Relaxed structures: PtPdNi2

In PtPdNi2, one Ni atom in 16 (next to 8 Ni and 4 Pt) was replaced by Fe or Au. All runs used one cell of 32 atoms, in which the atoms and the lattice relaxed.

PtPdNi2 (P4mm), spin-polarized, relaxed in r2SCAN:
{"group": "P4mm", "cell": {"a": 2.697, "c": 7.121}, "sites": [["Ni", "1a", 0, 0, 0.4792], ["Ni", "1b", 0.5, 0.5, 0.27], ["Pd", "1b", 0.5, 0.5, 0.7291], ["Pt", "1a", 0, 0, 0.0217]]}

PtPdNi2 (P4mm), spin-polarized, relaxed in PBEsol:
{"group": "P4mm", "cell": {"a": 2.675, "c": 7.103}, "sites": [["Ni", "1a", 0, 0, 0.4803], ["Ni", "1b", 0.5, 0.5, 0.2693], ["Pd", "1b", 0.5, 0.5, 0.7303], ["Pt", "1a", 0, 0, 0.0201]]}

Fe substituting for Ni (next to 8 Ni and 4 Pt) in PtPdNi2 (P4mm), 1 in 16, spin-polarized, relaxed in r2SCAN:
{"group": "I4mm", "cell": {"a": 7.626, "c": 14.308}, "sites": [["Fe", "2a", 0, 0, 0.3659], ["Ni", "2a", 0, 0, 0.8659], ["Ni", "4b", 0, 0.5, 0.3647], ["Ni", "8c", 0.2496, 0.2496, 0.3657], ["Ni", "8d", 0, 0.2494, 0.7603], ["Ni", "8d", 0, 0.2515, 0.2597], ["Pd", "2a", 0, 0, 0.1356], ["Pd", "2a", 0, 0, 0.6355], ["Pd", "4b", 0, 0.5, 0.1349], ["Pd", "8c", 0.2499, 0.2499, 0.6351], ["Pt", "8d", 0, 0.2499, 0.9894], ["Pt", "8d", 0, 0.2508, 0.4893]]}

Fe substituting for Ni (next to 8 Ni and 4 Pt) in PtPdNi2 (P4mm), 1 in 16, spin-polarized, relaxed in PBEsol:
{"group": "I4mm", "cell": {"a": 7.56, "c": 14.264}, "sites": [["Fe", "2a", 0, 0, 0.3655], ["Ni", "2a", 0, 0, 0.866], ["Ni", "4b", 0, 0.5, 0.3651], ["Ni", "8c", 0.2492, 0.2492, 0.3657], ["Ni", "8d", 0, 0.2495, 0.76], ["Ni", "8d", 0, 0.25, 0.2593], ["Pd", "2a", 0, 0, 0.1342], ["Pd", "2a", 0, 0, 0.6349], ["Pd", "4b", 0, 0.5, 0.1348], ["Pd", "8c", 0.2498, 0.2498, 0.6347], ["Pt", "8d", 0, 0.2501, 0.99], ["Pt", "8d", 0, 0.2506, 0.4903]]}

Au substituting for Ni (next to 8 Ni and 4 Pt) in PtPdNi2 (P4mm), 1 in 16, spin-polarized, relaxed in r2SCAN:
{"group": "I4mm", "cell": {"a": 7.663, "c": 14.374}, "sites": [["Au", "2a", 0, 0, 0.3555], ["Ni", "2a", 0, 0, 0.8642], ["Ni", "4b", 0, 0.5, 0.3697], ["Ni", "8c", 0.2469, 0.2469, 0.866], ["Ni", "8d", 0, 0.2502, 0.7601], ["Ni", "8d", 0, 0.2702, 0.2564], ["Pd", "2a", 0, 0, 0.138], ["Pd", "2a", 0, 0, 0.6362], ["Pd", "4b", 0, 0.5, 0.1325], ["Pd", "8c", 0.25, 0.25, 0.6359], ["Pt", "8d", 0, 0.2481, 0.9897], ["Pt", "8d", 0, 0.2521, 0.4924]]}

Au substituting for Ni (next to 8 Ni and 4 Pt) in PtPdNi2 (P4mm), 1 in 16, spin-polarized, relaxed in PBEsol:
{"group": "I4mm", "cell": {"a": 7.598, "c": 14.32}, "sites": [["Au", "2a", 0, 0, 0.3565], ["Ni", "2a", 0, 0, 0.8648], ["Ni", "4b", 0, 0.5, 0.3692], ["Ni", "8c", 0.2472, 0.2472, 0.8659], ["Ni", "8d", 0, 0.2514, 0.7597], ["Ni", "8d", 0, 0.2701, 0.2562], ["Pd", "2a", 0, 0, 0.139], ["Pd", "2a", 0, 0, 0.6366], ["Pd", "4b", 0, 0.5, 0.1311], ["Pd", "8c", 0.25, 0.25, 0.6352], ["Pt", "8d", 0, 0.2479, 0.9907], ["Pt", "8d", 0, 0.2519, 0.493]]}
